Relaxed structures: Li2Mg

In Li2Mg, one Mg atom in 12 was replaced by Cd, Sn or Pb. All runs used one cell of 36 atoms, in which the atoms and the lattice relaxed.

Cd substituting for Mg in Li2Mg (Cmcm), 1 in 12, relaxed in PBE:
{"group": "Imm2", "cell": {"a": 9.755, "b": 14.633, "c": 10.229}, "sites": [["Cd", "2b", 0, 0.5, 0.5387], ["Li", "2a", 0, 0, 0.367], ["Li", "2a", 0, 0, 0.7169], ["Li", "2b", 0, 0.5, 0.2139], ["Li", "2b", 0, 0.5, 0.8734], ["Li", "4c", 0.2426, 0.5, 0.3824], ["Li", "4c", 0.2483, 0, 0.5365], ["Li", "4d", 0, 0.1686, 0.8717], ["Li", "4d", 0, 0.1693, 0.2136], ["Li", "4d", 0, 0.3367, 0.708], ["Li", "4d", 0, 0.3383, 0.3785], ["Li", "8e", 0.2489, 0.1673, 0.0369], ["Li", "8e", 0.2495, 0.3336, 0.8768], ["Mg", "2a", 0, 0, 0.0375], ["Mg", "4c", 0.2447, 0.5, 0.7086], ["Mg", "4d", 0, 0.1659, 0.5369], ["Mg", "4d", 0, 0.3344, 0.037], ["Mg", "8e", 0.2495, 0.3337, 0.2128]]}

Sn substituting for Mg in Li2Mg (Cmcm), 1 in 12, relaxed in PBE:
{"group": "Imm2", "cell": {"a": 9.75, "b": 14.533, "c": 10.269}, "sites": [["Li", "2a", 0, 0, 0.3678], ["Li", "2a", 0, 0, 0.7183], ["Li", "2b", 0, 0.5, 0.22], ["Li", "2b", 0, 0.5, 0.8642], ["Li", "4c", 0.2419, 0.5, 0.3807], ["Li", "4c", 0.2496, 0.5, 0.0357], ["Li", "4d", 0, 0.1706, 0.2118], ["Li", "4d", 0, 0.1712, 0.8734], ["Li", "4d", 0, 0.338, 0.7072], ["Li", "4d", 0, 0.3397, 0.3784], ["Li", "8e", 0.2453, 0.3369, 0.5361], ["Li", "8e", 0.2489, 0.1681, 0.3798], ["Mg", "2a", 0, 0, 0.0355], ["Mg", "4c", 0.2489, 0.5, 0.7122], ["Mg", "4d", 0, 0.1659, 0.5369], ["Mg", "4d", 0, 0.3385, 0.0362], ["Mg", "8e", 0.2494, 0.1686, 0.7114], ["Sn", "2b", 0, 0.5, 0.5401]]}

Pb substituting for Mg in Li2Mg (Cmcm), 1 in 12, relaxed in PBE:
{"group": "Imm2", "cell": {"a": 9.763, "b": 14.552, "c": 10.312}, "sites": [["Li", "2a", 0, 0, 0.3698], ["Li", "2a", 0, 0, 0.7172], ["Li", "2b", 0, 0.5, 0.2155], ["Li", "2b", 0, 0.5, 0.8683], ["Li", "4c", 0.2444, 0.5, 0.378], ["Li", "4c", 0.2496, 0, 0.5363], ["Li", "4d", 0, 0.1692, 0.2129], ["Li", "4d", 0, 0.1699, 0.8722], ["Li", "4d", 0, 0.3369, 0.7091], ["Li", "4d", 0, 0.3379, 0.376], ["Li", "8e", 0.2473, 0.3365, 0.5361], ["Li", "8e", 0.249, 0.1681, 0.3801], ["Mg", "2a", 0, 0, 0.0357], ["Mg", "4c", 0.2494, 0, 0.2145], ["Mg", "4d", 0, 0.1662, 0.5371], ["Mg", "4d", 0, 0.3361, 0.0364], ["Mg", "8e", 0.2494, 0.1688, 0.7113], ["Pb", "2b", 0, 0.5, 0.5385]]}

Pb substituting for Mg in Li2Mg (Cmcm), 1 in 12, relaxed in r2SCAN:
{"group": "Imm2", "cell": {"a": 9.791, "b": 14.613, "c": 10.321}, "sites": [["Li", "2a", 0, 0, 0.3672], ["Li", "2a", 0, 0, 0.7186], ["Li", "2b", 0, 0.5, 0.217], ["Li", "2b", 0, 0.5, 0.8673], ["Li", "4c", 0.2425, 0.5, 0.3801], ["Li", "4c", 0.2492, 0, 0.5362], ["Li", "4d", 0, 0.1701, 0.2127], ["Li", "4d", 0, 0.1706, 0.8723], ["Li", "4d", 0, 0.3376, 0.7077], ["Li", "4d", 0, 0.339, 0.3775], ["Li", "8e", 0.2471, 0.3363, 0.5359], ["Li", "8e", 0.2489, 0.1679, 0.3802], ["Mg", "2a", 0, 0, 0.0373], ["Mg", "4c", 0.2486, 0.5, 0.7115], ["Mg", "4d", 0, 0.1655, 0.5381], ["Mg", "4d", 0, 0.337, 0.0374], ["Mg", "8e", 0.2493, 0.1688, 0.7103], ["Pb", "2b", 0, 0.5, 0.5395]]}
